Relaxed structures: SrTiO3

One point defect at a time was put into SrTiO3: O vacancy; Ti vacancy; Sr vacancy. The perfect cell has 40 atoms. Its lattice was held, and the atoms relaxed.

A neutral Sr vacancy in SrTiO3 (Pm-3m), 40-atom cell, relaxed in PBEsol (Quantum ESPRESSO):
{"group": "Pm-3m", "cell": {"a": 7.786}, "sites": [["O", "12i", 0, 0.2574, 0.2574], ["O", "12j", 0.2513, 0.2513, 0.5], ["Sr", "1b", 0.5, 0.5, 0.5], ["Sr", "3c", 0, 0.5, 0.5], ["Sr", "3d", 0, 0, 0.5], ["Ti", "8g", 0.247, 0.247, 0.247]]}
